Relaxed structures: Mg3Cd2ZnTe6

In Mg3Cd2ZnTe6, every Te atom was replaced by S or Se. Each began in the structure of Mg3Cd2ZnTe6, and the atoms and the lattice relaxed within its symmetry.

Mg3Cd2ZnTe6 (P-4m2), relaxed in BEEF-vdW (VASP):
{"group": "P-4m2", "cell": {"a": 4.617, "c": 19.618}, "sites": [["Cd", "2e", 0, 0, 0.1706], ["Mg", "1b", 0.5, 0.5, 0], ["Mg", "2f", 0.5, 0.5, 0.3411], ["Te", "2g", 0, 0.5, 0.2586], ["Te", "2g", 0, 0.5, 0.5757], ["Te", "2g", 0, 0.5, 0.9174], ["Zn", "1d", 0, 0, 0.5]]}

Mg3Cd2ZnTe6 (P-4m2), relaxed in LDA (SIESTA):
{"group": "P-4m2", "cell": {"a": 4.496, "c": 19.043}, "sites": [["Cd", "2e", 0, 0, 0.1703], ["Mg", "1b", 0.5, 0.5, 0], ["Mg", "2f", 0.5, 0.5, 0.3405], ["Te", "2g", 0, 0.5, 0.2563], ["Te", "2g", 0, 0.5, 0.5746], ["Te", "2g", 0, 0.5, 0.9157], ["Zn", "1d", 0, 0, 0.5]]}

Mg3Cd2ZnS6 (P-4m2), relaxed in PBEsol (GPAW):
{"group": "P-4m2", "cell": {"a": 4.0, "c": 16.959}, "sites": [["Cd", "2e", 0, 0, 0.1718], ["Mg", "1b", 0.5, 0.5, 0], ["Mg", "2f", 0.5, 0.5, 0.3435], ["S", "2g", 0, 0.5, 0.2612], ["S", "2g", 0, 0.5, 0.5737], ["S", "2g", 0, 0.5, 0.9176], ["Zn", "1d", 0, 0, 0.5]]}

Mg3Cd2ZnS6 (P-4m2), relaxed in BEEF-vdW (VASP):
{"group": "P-4m2", "cell": {"a": 4.066, "c": 17.25}, "sites": [["Cd", "2e", 0, 0, 0.1721], ["Mg", "1b", 0.5, 0.5, 0], ["Mg", "2f", 0.5, 0.5, 0.3441], ["S", "2g", 0, 0.5, 0.2636], ["S", "2g", 0, 0.5, 0.575], ["S", "2g", 0, 0.5, 0.9194], ["Zn", "1d", 0, 0, 0.5]]}

Mg3Cd2ZnS6 (P-4m2), relaxed in LDA (SIESTA):
{"group": "P-4m2", "cell": {"a": 3.99, "c": 16.832}, "sites": [["Cd", "2e", 0, 0, 0.1716], ["Mg", "1b", 0.5, 0.5, 0], ["Mg", "2f", 0.5, 0.5, 0.343], ["S", "2g", 0, 0.5, 0.2607], ["S", "2g", 0, 0.5, 0.574], ["S", "2g", 0, 0.5, 0.9175], ["Zn", "1d", 0, 0, 0.5]]}

Mg3Cd2ZnSe6 (P-4m2), relaxed in PBEsol (GPAW):
{"group": "P-4m2", "cell": {"a": 4.194, "c": 17.793}, "sites": [["Cd", "2e", 0, 0, 0.1713], ["Mg", "1b", 0.5, 0.5, 0], ["Mg", "2f", 0.5, 0.5, 0.3424], ["Se", "2g", 0, 0.5, 0.2597], ["Se", "2g", 0, 0.5, 0.5742], ["Se", "2g", 0, 0.5, 0.9172], ["Zn", "1d", 0, 0, 0.5]]}

Mg3Cd2ZnSe6 (P-4m2), relaxed in BEEF-vdW (VASP):
{"group": "P-4m2", "cell": {"a": 4.279, "c": 18.155}, "sites": [["Cd", "2e", 0, 0, 0.1716], ["Mg", "1b", 0.5, 0.5, 0], ["Mg", "2f", 0.5, 0.5, 0.343], ["Se", "2g", 0, 0.5, 0.2619], ["Se", "2g", 0, 0.5, 0.5755], ["Se", "2g", 0, 0.5, 0.9188], ["Zn", "1d", 0, 0, 0.5]]}

Mg3Cd2ZnSe6 (P-4m2), relaxed in LDA (SIESTA):
{"group": "P-4m2", "cell": {"a": 4.186, "c": 17.655}, "sites": [["Cd", "2e", 0, 0, 0.1712], ["Mg", "1b", 0.5, 0.5, 0], ["Mg", "2f", 0.5, 0.5, 0.3421], ["Se", "2g", 0, 0.5, 0.2595], ["Se", "2g", 0, 0.5, 0.5746], ["Se", "2g", 0, 0.5, 0.9172], ["Zn", "1d", 0, 0, 0.5]]}
